Relaxed structures: CsCl

In CsCl, one Cl atom in 16 was replaced by S, Se or Te. All runs used one cell of 32 atoms, in which the atoms and the lattice relaxed.

S substituting for Cl in CsCl (Fm-3m), 1 in 16, spin-polarized, relaxed in PBE (VASP):
{"group": "Im-3m", "cell": {"a": 14.166}, "sites": [["Cl", "6b", 0, 0, 0.5], ["Cl", "24h", 0, 0.2503, 0.2503], ["Cs", "8c", 0.25, 0.25, 0.25], ["Cs", "12d", 0, 0.25, 0.5], ["Cs", "12e", 0, 0, 0.2522], ["S", "2a", 0, 0, 0]]}

Se substituting for Cl in CsCl (Fm-3m), 1 in 16, spin-polarized, relaxed in PBE (VASP):
{"group": "Im-3m", "cell": {"a": 14.202}, "sites": [["Cl", "6b", 0, 0, 0.5], ["Cl", "24h", 0, 0.2509, 0.2509], ["Cs", "8c", 0.25, 0.25, 0.25], ["Cs", "12d", 0, 0.25, 0.5], ["Cs", "12e", 0, 0, 0.256], ["Se", "2a", 0, 0, 0]]}

Te substituting for Cl in CsCl (Fm-3m), 1 in 16, spin-polarized, relaxed in PBE (VASP):
{"group": "Im-3m", "cell": {"a": 14.273}, "sites": [["Cl", "6b", 0, 0, 0.5], ["Cl", "24h", 0, 0.2518, 0.2518], ["Cs", "8c", 0.25, 0.25, 0.25], ["Cs", "12d", 0, 0.25, 0.5], ["Cs", "12e", 0, 0, 0.2622], ["Te", "2a", 0, 0, 0]]}
